Relaxed structures: Ti8ZnSb2

Films of Ti8ZnSb2 were cut with (001), (100) or (110) faces. Each has the bulk's composition, and bare surfaces. Indices refer to the conventional cell of the ordered crystal (C2/m). The in-plane lattice was held at the bulk's, and all atoms relaxed.

Ti8ZnSb2 (C2/m), relaxed in PBEsol:
{"group": "C2/m", "cell": {"a": 14.515, "b": 4.064, "c": 6.854, "beta": 111.91}, "sites": [["Sb", "4i", 0.2099, 0.5, 0.656], ["Ti", "4i", 0.0398, 0.5, 0.7634], ["Ti", "4i", 0.0833, 0, 0.4373], ["Ti", "4i", 0.142, 0.5, 0.1984], ["Ti", "4i", 0.1742, 0, 0.9119], ["Zn", "2a", 0, 0, 0]]}

Ti8ZnSb2 (C2/m), relaxed in r2SCAN+rVV10:
{"group": "C2/m", "cell": {"a": 14.829, "b": 4.02, "c": 6.915, "beta": 111.39}, "sites": [["Sb", "4i", 0.2101, 0.5, 0.6579], ["Ti", "4i", 0.041, 0.5, 0.7642], ["Ti", "4i", 0.0822, 0, 0.4413], ["Ti", "4i", 0.1402, 0.5, 0.199], ["Ti", "4i", 0.1751, 0, 0.9162], ["Zn", "2a", 0, 0, 0]]}

The (001) surface of Ti8ZnSb2 (C2/m), 12.7 Å film, relaxed in r2SCAN:
22
Lattice="4.0154 0 0 -2.0077 7.4714 0 0 0 24.9203" pbc="T T F"
Ti 2.008 4.16 6.63
Sb 2.008 1.276 6.843
Ti 0 5.833 7.739
Ti 0 3.071 8.085
Ti 0 0.065 8.564
Zn 2.008 4.723 9.308
Ti 2.008 1.872 9.677
Ti 0 6.296 10.498
Ti 0 3.492 10.874
Sb 0 0.686 11.344
Ti 2.008 4.905 12.17
Ti 2.008 2.139 12.75
Sb 0 6.357 13.577
Ti 0 3.551 14.046
Ti 0 0.748 14.423
Ti 2.008 5.172 15.244
Zn 2.008 2.321 15.612
Ti 0 6.979 16.356
Ti 0 3.972 16.836
Ti 0 1.21 17.181
Sb 2.008 5.767 18.078
Ti 2.008 2.883 18.29

The (001) surface of Ti8ZnSb2 (C2/m), 12.7 Å film, relaxed in PBEsol:
22
Lattice="4.0641 0 0 -2.0321 7.2576 0 0 0 24.9203" pbc="T T F"
Ti 2.032 4.116 6.753
Sb 2.032 1.257 6.906
Ti 0 5.721 7.843
Ti 0 2.986 8.122
Ti 0 0.113 8.623
Zn 2.032 4.612 9.37
Ti 2.032 1.827 9.73
Ti 0 6.158 10.546
Ti 0 3.407 10.898
Sb 0 0.664 11.389
Ti 2.032 4.789 12.166
Ti 2.032 2.053 12.755
Sb 0 6.178 13.531
Ti 0 3.435 14.023
Ti 0 0.684 14.375
Ti 2.032 5.015 15.191
Zn 2.032 2.23 15.55
Ti 0 6.729 16.297
Ti 0 3.856 16.799
Ti 0 1.121 17.077
Sb 2.032 5.584 18.015
Ti 2.032 2.725 18.167

The (001) surface of Ti8ZnSb2 (C2/m), 12.7 Å film, relaxed in r2SCAN+rVV10:
22
Lattice="4.0208 0 0 -2.0104 7.4131 0 0 0 24.9203" pbc="T T F"
Ti 2.01 4.149 6.643
Sb 2.01 1.273 6.856
Ti 0 5.803 7.756
Ti 0 3.052 8.096
Ti 0 0.074 8.579
Zn 2.01 4.689 9.319
Ti 2.01 1.855 9.689
Ti 0 6.254 10.505
Ti 0 3.467 10.88
Sb 0 0.676 11.356
Ti 2.01 4.876 12.167
Ti 2.01 2.112 12.753
Sb 0 6.313 13.565
Ti 0 3.521 14.04
Ti 0 0.735 14.415
Ti 2.01 5.133 15.231
Zn 2.01 2.3 15.602
Ti 0 6.915 16.341
Ti 0 3.937 16.825
Ti 0 1.186 17.164
Sb 2.01 5.715 18.064
Ti 2.01 2.839 18.277

The (100) surface of Ti8ZnSb2 (C2/m), 13.5 Å film, relaxed in r2SCAN:
22
Lattice="4.0154 0 0 0 6.9408 0 0 0 25.3873" pbc="T T F"
Sb 0 6.131 6.216
Ti 2.008 1.161 6.834
Ti 0 3.359 7.363
Ti 2.008 5.395 8.058
Ti 0 0.881 8.642
Zn 2.008 2.746 9.198
Ti 0 4.604 9.778
Ti 2.008 0.113 10.359
Ti 0 2.145 11.172
Ti 2.008 4.274 11.654
Sb 0 6.26 12.126
Sb 2.008 1.968 13.262
Ti 0 3.954 13.734
Ti 2.008 6.083 14.215
Ti 0 1.174 15.028
Ti 2.008 3.624 15.609
Zn 0 5.482 16.189
Ti 2.008 0.406 16.745
Ti 0 2.833 17.33
Ti 2.008 4.869 18.024
Ti 0 0.126 18.553
Sb 2.008 2.097 19.171

The (100) surface of Ti8ZnSb2 (C2/m), 13.5 Å film, relaxed in PBEsol:
22
Lattice="4.0641 0 0 0 6.8539 0 0 0 25.3873" pbc="T T F"
Sb 0 5.999 6.43
Ti 2.032 1.092 7.064
Ti 0 3.263 7.503
Ti 2.032 5.29 8.207
Ti 0 0.842 8.8
Zn 2.032 2.708 9.305
Ti 0 4.54 9.845
Ti 2.032 0.161 10.451
Ti 0 2.129 11.251
Ti 2.032 4.25 11.666
Sb 0 6.194 12.146
Sb 2.032 1.931 13.241
Ti 0 3.875 13.721
Ti 2.032 5.996 14.136
Ti 0 1.11 14.937
Ti 2.032 3.585 15.543
Zn 0 5.417 16.083
Ti 2.032 0.429 16.587
Ti 0 2.835 17.18
Ti 2.032 4.861 17.884
Ti 0 0.179 18.323
Sb 2.032 2.126 18.957

The (100) surface of Ti8ZnSb2 (C2/m), 13.5 Å film, relaxed in r2SCAN+rVV10:
22
Lattice="4.0208 0 0 0 6.9145 0 0 0 25.3873" pbc="T T F"
Sb 0 6.109 6.254
Ti 2.01 1.162 6.867
Ti 0 3.351 7.391
Ti 2.01 5.381 8.09
Ti 0 0.88 8.673
Zn 2.01 2.743 9.219
Ti 0 4.597 9.798
Ti 2.01 0.13 10.386
Ti 0 2.145 11.184
Ti 2.01 4.268 11.662
Sb 0 6.244 12.139
Sb 2.01 1.953 13.248
Ti 0 3.929 13.725
Ti 2.01 6.051 14.203
Ti 0 1.152 15.001
Ti 2.01 3.599 15.59
Zn 0 5.454 16.168
Ti 2.01 0.402 16.714
Ti 0 2.816 17.297
Ti 2.01 4.846 17.996
Ti 0 0.12 18.52
Sb 2.01 2.087 19.133

The (110) surface of Ti8ZnSb2 (C2/m), 7.8 Å film, relaxed in r2SCAN:
22
Lattice="6.9408 0.0091 0 -2.7333 7.2372 0 0 0 20.4718" pbc="T T F"
Ti 1.386 0.241 6.887
Sb 0.513 5.318 6.901
Ti 2.27 3.023 7.635
Ti 5.124 3.701 7.899
Ti 3.805 0.843 7.963
Ti 3.079 6.065 8.118
Zn -0.282 1.416 8.457
Ti -1.322 6.153 9.066
Ti 0.457 3.888 9.562
Ti 1.984 1.549 10.049
Sb 3.199 4.144 10.04
Ti 4.962 2.087 10.423
Sb 1.013 6.729 10.432
Ti 3.755 6.985 10.91
Ti -1.407 4.711 11.406
Zn 0.286 2.211 12.015
Ti 1.133 4.808 12.354
Ti 3.14 2.793 12.508
Ti -0.912 7.172 12.573
Ti 4.675 0.613 12.837
Ti 5.56 3.395 13.585
Sb 3.699 5.555 13.57

The (110) surface of Ti8ZnSb2 (C2/m), 7.8 Å film, relaxed in PBEsol:
22
Lattice="6.8539 -0.0001 0 -2.7083 7.0332 0 0 0 20.4718" pbc="T T F"
Ti 1.314 0.281 6.933
Sb 0.424 5.176 6.85
Ti 2.215 2.994 7.605
Ti 4.99 3.579 7.865
Ti 3.734 0.807 7.972
Ti 2.961 5.845 8.053
Zn -0.354 1.359 8.506
Ti -1.364 5.946 9.051
Ti 0.436 3.794 9.484
Ti 1.941 1.512 9.959
Sb 3.163 4.051 10.051
Sb 0.982 6.505 10.421
Ti 4.913 2.01 10.513
Ti 3.709 6.762 10.988
Ti -1.344 4.61 11.421
Zn 0.354 2.164 11.966
Ti 1.184 4.711 12.419
Ti 3.12 2.716 12.5
Ti -0.844 6.977 12.607
Ti 4.639 0.528 12.867
Ti 5.54 3.242 13.539
Sb 3.722 5.381 13.622

The (110) surface of Ti8ZnSb2 (C2/m), 7.8 Å film, relaxed in r2SCAN+rVV10:
22
Lattice="6.9145 0.0133 0 -2.7184 7.1837 0 0 0 20.4718" pbc="T T F"
Ti 1.368 0.231 6.87
Sb 0.511 5.274 6.896
Ti 2.255 3.003 7.633
Ti 5.11 3.668 7.878
Ti 3.786 0.838 7.97
Ti 3.063 6.021 8.1
Zn -0.277 1.402 8.456
Ti -1.321 6.101 9.058
Ti 0.462 3.869 9.559
Sb 3.201 4.123 10.033
Ti 1.967 1.545 10.054
Ti 4.954 2.07 10.418
Sb 1.002 6.675 10.439
Ti 3.741 6.929 10.913
Ti -1.391 4.683 11.414
Zn 0.284 2.199 12.016
Ti 1.14 4.777 12.371
Ti 3.135 2.777 12.502
Ti -0.907 7.13 12.594
Ti 4.667 0.611 12.839
Ti 5.554 3.383 13.601
Sb 3.692 5.524 13.576
